Relaxed structures: LaCo2GeSi

In LaCo2GeSi, every Co atom was replaced by Cu, Ru or Ir. Each began in the structure of LaCo2GeSi, and the atoms and the lattice relaxed within its symmetry.

LaCo2GeSi (I4mm), relaxed in r2SCAN (our DFT code):
{"group": "I4mm", "cell": {"a": 3.98, "c": 10.422}, "sites": [["Co", "4b", 0, 0.5, 0.2558], ["Ge", "2a", 0, 0, 0.6365], ["La", "2a", 0, 0, 0.9995], ["Si", "2a", 0, 0, 0.3586]]}

LaCo2GeSi (I4mm), relaxed in PBEsol (our DFT code):
{"group": "I4mm", "cell": {"a": 3.964, "c": 10.214}, "sites": [["Co", "4b", 0, 0.5, 0.2557], ["Ge", "2a", 0, 0, 0.6339], ["La", "2a", 0, 0, 0.9997], ["Si", "2a", 0, 0, 0.3613]]}

LaCo2GeSi (I4mm), relaxed in AM05 (VASP):
{"group": "I4mm", "cell": {"a": 3.967, "c": 10.176}, "sites": [["Co", "4b", 0, 0.5, 0.2558], ["Ge", "2a", 0, 0, 0.6337], ["La", "2a", 0, 0, 0.9994], ["Si", "2a", 0, 0, 0.3616]]}

LaCo2GeSi (I4mm), relaxed in vdW-DF3-opt2 (Quantum ESPRESSO):
{"group": "I4mm", "cell": {"a": 3.984, "c": 10.273}, "sites": [["Co", "4b", 0, 0.5, 0.2556], ["Ge", "2a", 0, 0, 0.6343], ["La", "2a", 0, 0, 0], ["Si", "2a", 0, 0, 0.3608]]}

LaCo2GeSi (I4mm), relaxed in r2SCAN+rVV10 (VASP):
{"group": "I4mm", "cell": {"a": 3.973, "c": 10.34}, "sites": [["Co", "4b", 0, 0.5, 0.2556], ["Ge", "2a", 0, 0, 0.6356], ["La", "2a", 0, 0, 0.9997], ["Si", "2a", 0, 0, 0.3598]]}

LaCu2GeSi (I4mm), relaxed in AM05 (VASP):
{"group": "I4mm", "cell": {"a": 4.135, "c": 9.99}, "sites": [["Cu", "4b", 0, 0.5, 0.255], ["Ge", "2a", 0, 0, 0.6219], ["La", "2a", 0, 0, 0.0002], ["Si", "2a", 0, 0, 0.3742]]}

LaCu2GeSi (I4mm), relaxed in vdW-DF3-opt2 (Quantum ESPRESSO):
{"group": "I4mm", "cell": {"a": 4.166, "c": 10.0}, "sites": [["Cu", "4b", 0, 0.5, 0.255], ["Ge", "2a", 0, 0, 0.622], ["La", "2a", 0, 0, 0.0007], ["Si", "2a", 0, 0, 0.3736]]}

LaRu2GeSi (I4mm), relaxed in AM05 (VASP):
{"group": "I4mm", "cell": {"a": 4.226, "c": 9.957}, "sites": [["Ge", "2a", 0, 0, 0.6328], ["La", "2a", 0, 0, 0.0011], ["Ru", "4b", 0, 0.5, 0.2556], ["Si", "2a", 0, 0, 0.3612]]}

LaRu2GeSi (I4mm), relaxed in vdW-DF3-opt2 (Quantum ESPRESSO):
{"group": "I4mm", "cell": {"a": 4.255, "c": 10.01}, "sites": [["Ge", "2a", 0, 0, 0.6331], ["La", "2a", 0, 0, 0.0016], ["Ru", "4b", 0, 0.5, 0.2555], ["Si", "2a", 0, 0, 0.3606]]}

LaRu2GeSi (I4mm), relaxed in r2SCAN+rVV10 (VASP):
{"group": "I4mm", "cell": {"a": 4.256, "c": 10.017}, "sites": [["Ge", "2a", 0, 0, 0.635], ["La", "2a", 0, 0, 0.0012], ["Ru", "4b", 0, 0.5, 0.2555], ["Si", "2a", 0, 0, 0.359]]}

LaIr2GeSi (I4mm), relaxed in vdW-DF3-opt2 (Quantum ESPRESSO):
{"group": "I4mm", "cell": {"a": 4.16, "c": 10.44}, "sites": [["Ge", "2a", 0, 0, 0.622], ["Ir", "4b", 0, 0.5, 0.2564], ["La", "2a", 0, 0, 0.0013], ["Si", "2a", 0, 0, 0.3702]]}

LaIr2GeSi (I4mm), relaxed in r2SCAN+rVV10 (VASP):
{"group": "I4mm", "cell": {"a": 4.157, "c": 10.434}, "sites": [["Ge", "2a", 0, 0, 0.6236], ["Ir", "4b", 0, 0.5, 0.2562], ["La", "2a", 0, 0, 0.001], ["Si", "2a", 0, 0, 0.3693]]}

LaRu2GeSi (I4mm), held on the lattice of LaCo2GeSi, relaxed in r2SCAN (our DFT code):
{"group": "I4mm", "cell": {"a": 3.98, "c": 10.419}, "sites": [["Ge", "2a", 0, 0, 0.6256], ["La", "2a", 0, 0, 0.0014], ["Ru", "4b", 0, 0.5, 0.2556], ["Si", "2a", 0, 0, 0.3681]]}

LaRu2GeSi (I4mm), held on the lattice of LaCo2GeSi, relaxed in PBEsol (our DFT code):
{"group": "I4mm", "cell": {"a": 3.964, "c": 10.214}, "sites": [["Ge", "2a", 0, 0, 0.6227], ["La", "2a", 0, 0, 0.0018], ["Ru", "4b", 0, 0.5, 0.2553], ["Si", "2a", 0, 0, 0.3712]]}

LaRu2GeSi (I4mm), held on the lattice of LaCo2GeSi, relaxed in AM05 (VASP):
{"group": "I4mm", "cell": {"a": 3.967, "c": 10.175}, "sites": [["Ge", "2a", 0, 0, 0.6227], ["La", "2a", 0, 0, 0.0015], ["Ru", "4b", 0, 0.5, 0.2553], ["Si", "2a", 0, 0, 0.3714]]}

LaRu2GeSi (I4mm), held on the lattice of LaCo2GeSi, relaxed in vdW-DF3-opt2 (Quantum ESPRESSO):
{"group": "I4mm", "cell": {"a": 3.983, "c": 10.274}, "sites": [["Ge", "2a", 0, 0, 0.6229], ["La", "2a", 0, 0, 0.0021], ["Ru", "4b", 0, 0.5, 0.2553], ["Si", "2a", 0, 0, 0.3708]]}

LaRu2GeSi (I4mm), held on the lattice of LaCo2GeSi, relaxed in r2SCAN+rVV10 (VASP):
{"group": "I4mm", "cell": {"a": 3.973, "c": 10.338}, "sites": [["Ge", "2a", 0, 0, 0.6244], ["La", "2a", 0, 0, 0.0017], ["Ru", "4b", 0, 0.5, 0.2554], ["Si", "2a", 0, 0, 0.3693]]}
